Relaxed structures: W2Mo2Ge3Si5

One point defect at a time was put into W2Mo2Ge3Si5: Ge vacancy (next to 2 Ge, 1 Mo, 3 Si and 4 W); Si-on-W antisite (next to 4 Ge and 6 Si); H interstitial. The perfect cell has 24 atoms. Its lattice was held, and the atoms relaxed.

A neutral Ge vacancy (next to 2 Ge, 1 Mo, 3 Si and 4 W) in W2Mo2Ge3Si5 (Pm), 24-atom cell, relaxed in PBEsol (GPAW):
23
Lattice="-4.5923 4.5838 -0.0244 4.5923 4.5838 0.0244 4.6138 0 -7.9198" pbc="T T T"
Si 5.748 6.876 -7.277
Si 5.713 2.292 -7.167
Si 6.929 4.536 -6.57
Si 2.336 4.631 -6.594
W 3.371 2.292 -6.005
W 3.472 6.876 -5.985
Ge 4.671 4.41 -5.288
Ge 0.079 4.758 -5.313
Ge 1.108 2.292 -4.597
W -2.248 4.627 -3.971
W 2.345 4.54 -3.946
Si 3.254 6.876 -3.391
Si 3.478 2.292 -3.331
Ge 0.034 4.596 -2.648
Ge 4.626 4.571 -2.624
Mo 1.179 2.292 -1.943
Mo 1.166 6.876 -1.906
Si -2.3 4.581 -1.307
Si 2.293 4.586 -1.282
Si -1.122 2.292 -0.697
Si -1.147 6.876 -0.668
Mo -0.001 4.587 -0.008
Mo 4.592 4.581 0.016

A neutral Si-on-W antisite (next to 4 Ge and 6 Si) in W2Mo2Ge3Si5 (Pm), 24-atom cell, relaxed in PBEsol (GPAW):
24
Lattice="-4.5923 4.5838 -0.0244 4.5923 4.5838 0.0244 4.6138 0 -7.9198" pbc="T T T"
Mo 4.613 4.622 -7.866
Mo 4.613 9.129 -7.866
Si 5.728 2.292 -7.284
Si 5.864 6.876 -7.334
Si 2.293 4.534 -6.56
Si 6.885 4.634 -6.536
Si 3.531 6.876 -6.433
W 3.435 2.292 -5.972
Ge -0.049 4.563 -5.267
Ge 4.543 4.605 -5.243
Ge 1.127 2.292 -4.587
Ge 1.226 6.876 -4.617
W -2.295 4.59 -3.91
W 2.297 4.578 -3.886
Si 3.446 2.292 -3.339
Si 3.403 6.876 -3.27
Ge 0.002 4.59 -2.576
Ge 4.594 4.577 -2.551
Mo 1.184 2.292 -1.932
Mo 1.185 6.876 -1.916
Si -2.3 4.573 -1.271
Si 2.293 4.595 -1.247
Si -1.122 6.876 -0.853
Si -1.108 2.292 -0.666

A neutral H interstitial in W2Mo2Ge3Si5 (Pm), 24-atom cell, relaxed in PBEsol (GPAW):
25
Lattice="-4.5923 4.5838 -0.0244 4.5923 4.5838 0.0244 4.6138 0 -7.9198" pbc="T T T"
Mo 4.562 4.632 -7.901
Mo 9.144 4.627 -7.884
Si 5.692 2.328 -7.271
Si 5.695 6.928 -7.272
Si 2.269 4.631 -6.618
Si 6.863 4.64 -6.552
W 3.378 2.344 -5.959
W 3.374 6.921 -5.959
Ge -0.05 4.638 -5.323
Ge 4.537 4.635 -5.292
Ge 1.133 2.339 -4.614
Ge 1.11 6.933 -4.608
W 2.276 0.052 -3.921
W 2.275 4.627 -3.94
Si 3.361 2.342 -3.254
Si 3.44 7.01 -3.325
Ge -0.038 4.649 -2.588
Ge 4.566 4.62 -2.579
H 2.424 5.733 -2.459
Mo 1.117 2.342 -1.935
Mo 1.117 6.934 -1.925
Si -2.363 4.635 -1.294
Si 2.221 4.511 -1.152
Si -1.182 2.354 -0.62
Si -1.171 6.893 -0.636
